Orthorhombic CdFeOTe from first principles

CdFeOTe was derived from CdFeSTe (P4/mmm; itself made from CdMnTe2 by substitution) by replacing S by O.

Method
Structure relaxed by PBEsol in the program GPAW. Also run on that structure: r2SCAN (VASP) and PBE (VASP).

Computing times, on virtual CPUs of a shared server
Method | k-points | One run
PBEsol (GPAW) | 11×6×6 | 5.2 min on 8 CPUs
PBE (VASP) | 11×6×6 | not given
r2SCAN (VASP) | 11×6×6 | not given
One run is the wall time to compute the 8-atom cell from scratch, at fixed geometry with those k-points, plus any analysis of its bands, orbitals and charges, which differs between methods.

A machine-learned potential finds that this structure, once disturbed, distorts and gains at least 416 meV per atom. The density of states is a broadened average over interpolated bands, and can be 20% or more from the value at the Fermi level itself. Bulk CdFeOTe was computed with one antiparallel order, which can lower its symmetry. At its relaxed geometry under PBEsol, the parallel order ends within 15 meV per magnetic atom, so the true order is left open.

Structure
data_CdFeOTe
_symmetry_space_group_name_H-M 'Cmmm'
_symmetry_Int_Tables_number 65
_cell_length_a 7.431
_cell_length_b 11.015
_cell_length_c 3.478
_cell_angle_alpha 90
_cell_angle_beta 90
_cell_angle_gamma 90
loop_
_atom_site_label
_atom_site_fract_x
_atom_site_fract_y
_atom_site_fract_z
O1 0 0.2499 0.5
Fe1 0 0 0.5
Cd1 0.25 0.25 0
Te1 0.25 0 0
Fe2 0 0.5 0.5

Properties
Property | Method and value
Formation energy (eV/atom) | PBEsol gives 0.084
Volume per atom (Å³) | PBEsol gives 17.79
Density of states within 0.4 eV of E_F (states/eV per atom) | PBEsol gives 0.89, r2SCAN gives 0.39, PBE gives 0.81

It has no band gap in PBEsol, and the states at the Fermi level are mainly Fe d.

Stability
In PBEsol it is unstable against its elements.